Computed properties of Y6SbAs3Se2 (C2)

This crystal was modelled from Y3Sb2Se (Immm) by replacing 75% of the Sb by As in an ordered pattern.

Method
We optimised the atoms and lattice with plane-wave r2SCAN in our DFT code, keeping the symmetry. For comparison we relaxed it with PBEsol (our DFT code) and the machine-learned potential PET-OMat-S.

Computing times, on virtual CPUs of a shared AMD EPYC server
Method | k-points | One run
r2SCAN (our DFT code) | 5×5×4 | 2.1 min on 1 CPU
PBEsol (our DFT code) | 5×5×4 | 77 s on 1 CPU
revTPSS (VASP) | 5×5×4 | not given
HSE12s (our DFT code) | 5×5×4 | 93 s on 6 CPUs
PET-OMat-S | n/a | under 1 s on 1 CPU
One run is the wall time to compute the 12-atom cell from scratch, at fixed geometry with those k-points, plus any analysis of its bands, orbitals and charges, which differs between methods.

The density of states is a broadened average over interpolated bands, and can be 20% or more from the value at the Fermi level itself.

Structure
data_Y6SbAs3Se2
_symmetry_space_group_name_H-M 'C2'
_symmetry_Int_Tables_number 5
_cell_length_a 7.188
_cell_length_b 12.467
_cell_length_c 7.18
_cell_angle_alpha 90
_cell_angle_beta 109.35
_cell_angle_gamma 90
loop_
_atom_site_label
_atom_site_fract_x
_atom_site_fract_y
_atom_site_fract_z
Se1 0 0.2472 0.5
Se2 0 0.7503 0
Y1 0.2582 0.2555 0.2565
Y2 0.2407 0.5762 0.2547
Y3 0.2415 0.4179 0.7431
As1 0 0.9181 0.5
As2 0 0.4146 0
As3 0 0.5852 0.5
Sb1 0 0.0855 0

Stability
At 0 K, r2SCAN finds no imaginary vibration at the zone centre. Its r2SCAN energy of mixing from Y3Sb2Se and Y3As2Se in the Immm structure is +11 meV/atom.

Properties
Formation energy (eV/atom): r2SCAN gives −1.882, PBEsol gives −1.660, PET-OMat-S gives −1.611
Volume per atom (Å³): r2SCAN gives 25.29, PBEsol gives 24.34, PET-OMat-S gives 25.37
Bulk modulus (GPa): PBEsol gives 80, PET-OMat-S gives 71
Density of states within 0.4 eV of E_F (states/eV per atom): r2SCAN gives 0.29, PBEsol gives 0.29
Shear modulus (GPa): PBEsol gives 52, PET-OMat-S gives 44

It has no band gap in r2SCAN, and the states at the Fermi level are mainly Y d. It has none in HSE12s either.